Crystal record: Li2Al2SeS3 (Pm)

This crystal was built from LiAlS2 (R3m; itself made from ZnSe by substitution) by replacing 25% of the S by Se in an ordered pattern.

The geometry is from PBE (GPAW, 400 eV cutoff) under symmetry constraints. Single-point runs followed with the hybrid HSE06 (VASP) and SCAN (VASP). Values from the machine-learned potential MACE-MPA-0 follow a separate relaxation.

Computing times, on virtual CPUs of a shared server
Method | k-points | One run
PBE (GPAW) | 7×4×4 | 45 s on 2 CPUs
SCAN (VASP) | 7×4×4 | not given
HSE06 (VASP) | 4×3×2 | not given
MACE-MPA-0 | n/a | under 1 s on 1 CPU
One run is the wall time to compute the 8-atom cell from scratch, at fixed geometry with those k-points, plus any analysis of its bands, orbitals and charges, which differs between methods.

Property | Method and value
Band gap (eV) | PBE gives 1.57, HSE06 gives 2.60, SCAN gives 2.10
Volume per atom (Å³) | PBE gives 21.32, MACE-MPA-0 gives 21.15
Bulk modulus (GPa) | PBE gives 34, MACE-MPA-0 gives 38
Harmonic-mean electron mass (m_e) | PBE gives 0.257
Shear modulus (GPa) | PBE gives 17, MACE-MPA-0 gives 19

In PBE the gap is direct in this ordered cell; the valence edge is mainly S p; the conduction edge is mainly Al s and S s.

At 0 K, PBE finds no imaginary vibration at the zone centre. Its PBE energy of mixing from LiAlS2 and LiAlSe2 in the R3m structure is −15 meV/atom.

The crystal is monoclinic (Pm). Its primitive cell in fractional coordinates:
a, b, c = 3.862, 6.684, 6.971 Å; α, β, γ = 108.61°, 90°, 90°
Li 0.5 0.014 0.5405
Li 0 0.5088 0.529
Al 0 0.9933 0.961
Al 0.5 0.4814 0.9613
Se 0.5 0.8762 0.1278
S 0 0.369 0.1076
S 0 0.8776 0.6363
S 0.5 0.3797 0.6365